Crystal record: CaSiSe3 (Pm-3m)

This crystal was built from CaSiO3 (Pm-3m) by replacing O by Se.

Our DFT code relaxed the cell in r2SCAN, with our DFT code's soft PAW datasets, plane waves to 500 eV, Gaussian smearing of 0.1 eV. A copy was also relaxed with the hybrid HSE06 (our DFT code) and PBEsol (our DFT code).

Computing times, on virtual CPUs of a shared AMD EPYC server
Method | k-points | One run
r2SCAN (our DFT code) | 9×9×9 | 21 s on 1 CPU
r2SCAN (VASP) | 9×9×9 | not given
PBEsol (our DFT code) | 9×9×9 | 12 s on 1 CPU
r2SCAN+D3(BJ)-ATM (our DFT code) | 9×9×9 | 12 s on 1 CPU
HISS (our DFT code) | 9×9×9 | 54 s on 8 CPUs
HSE06 (our DFT code) | 9×9×9 | 54 s on 8 CPUs
RPA@r2SCAN (VASP) | n/a | not given
One run is the wall time to compute the 5-atom cell from scratch, at fixed geometry with those k-points, plus any analysis of its bands, orbitals and charges, which differs between methods. The RPA's time for a cell covers about twenty starts of its program, on the primitive cell and several k-meshes, which count as one run.

A machine-learned potential finds that this structure, once disturbed, distorts and gains at least 402 meV per atom. r2SCAN: This metal's shear constants change too much with the k-mesh or smearing to give. HSE06 tends to make a metal's bands too wide and its moments too large, so a GGA is often nearer to measurement. The density of states is a broadened average over interpolated bands, and can be 20% or more from the value at the Fermi level itself.

The crystal is cubic (Pm-3m). Its primitive cell in extended XYZ format, in Å:
5
Lattice="4.8936 0 0 0 4.8936 0 0 0 4.8936" pbc="T T T"
Se 0 2.447 2.447
Se 2.447 0 2.447
Se 2.447 2.447 0
Si 2.447 2.447 2.447
Ca 0 0 0

At 0 K, PBEsol finds it unstable, with imaginary vibration at the zone centre (down to 101i cm⁻¹). The RPA's numerical error is about 5 meV per atom in a crystal with a clear gap and 15 in one without, or at times three times that, so it doesn't resolve smaller differences. In RPA@r2SCAN (VASP), at the r2SCAN geometry, this crystal's formation energy from the elements is −0.627 eV/atom.

Formation energy (eV/atom): r2SCAN gives −0.667, HSE06 gives −0.594, PBEsol gives −0.632
Volume per atom (Å³): r2SCAN gives 23.44, HSE06 gives 23.15, PBEsol gives 22.83
Bulk modulus (GPa): r2SCAN gives 61, HSE06 gives 63, PBEsol gives 63
Density of states at E_F (states/eV per atom): r2SCAN gives 0.42, HSE06 gives 0.36, PBEsol gives 0.42
Shear modulus (GPa): PBEsol gives 27
Debye temperature from elasticity (K): PBEsol gives 291

It has no band gap in r2SCAN, and the states at the Fermi level are mainly Se p. It has none in HISS or HSE06 either. GAM in the program VASP disagrees on the formation energy, giving −0.245 eV/atom. The machine-learned potential MACE-MPA-0 disagrees on the Debye temperature from elasticity, giving 193 K.